Computed properties of Zr2NiGe2 (C2/m)

The starting structure is a calculated one, made by putting other elements into a structure from the Materials Project or the Crystallography Open Database and relaxing it with the learned potential PET-OMat.

How was it computed?
We optimised the atoms and lattice with plane-wave r2SCAN in our DFT code, keeping the symmetry. We then ran the hybrid HSE06 (our DFT code) on the result. For comparison we relaxed it with PBEsol (our DFT code) and the machine-learned potential PET-OMat-S.

Computing times, on virtual CPUs of a shared AMD EPYC server
Method | k-points | One run
r2SCAN (our DFT code) | 8×8×4 | 1.7 min on 1 CPU
r2SCAN (VASP) | 8×8×4 | not given
PBEsol (our DFT code) | 8×8×4 | 66 s on 1 CPU
r2SCAN+rVV10 (our DFT code) | 8×8×4 | 83 s on 1 CPU
HSE06 (our DFT code) | 8×8×4 | 77 s on 8 CPUs
PET-OMat-S | n/a | under 1 s on 1 CPU
One run is the wall time to compute the 10-atom cell from scratch, at fixed geometry with those k-points, plus any analysis of its bands, orbitals and charges, which differs between methods.

The properties listed below are for a state with no moment on Ni. HSE06 tends to make a metal's bands too wide and its moments too large, so a GGA is often nearer to measurement. The density of states is a broadened average over interpolated bands, and can be 20% or more from the value at the Fermi level itself.

What does the calculation predict?
Property | Method and value
Formation energy (eV/atom) | r2SCAN gives −0.850, PBEsol gives −0.881, PET-OMat-S gives −0.797
Volume per atom (Å³) | r2SCAN gives 16.85, PBEsol gives 16.49, PET-OMat-S gives 17.02
Bulk modulus (GPa) | PBEsol gives 155, PET-OMat-S gives 138
Density of states at E_F (states/eV per atom) | r2SCAN gives 0.51, HSE06 gives 0.39, PBEsol gives 0.54
Shear modulus (GPa) | PBEsol gives 85, PET-OMat-S gives 78
Debye temperature from elasticity (K) | PBEsol gives 430, PET-OMat-S gives 414
Highest phonon at Γ (cm⁻¹) | PBEsol gives 311, PET-OMat-S gives 297

It has no band gap in r2SCAN. It has none in HSE06 either.

What is known of its stability?
At 0 K, PBEsol finds no imaginary vibration at the zone centre.

Where are the atoms?
The crystal is monoclinic, C2/m (No. 12), with a = 9.901 Å, b = 3.958 Å, c = 9.695 Å, β = 117.5°. Its sites are Ni 4i (0.284, 0, 0.156); Ge 4i (0.652, 0, 0.063), 4i (0.527, 0, 0.381); Zr 4i (0.001, 0, 0.173), 4i (0.186, 0, 0.605).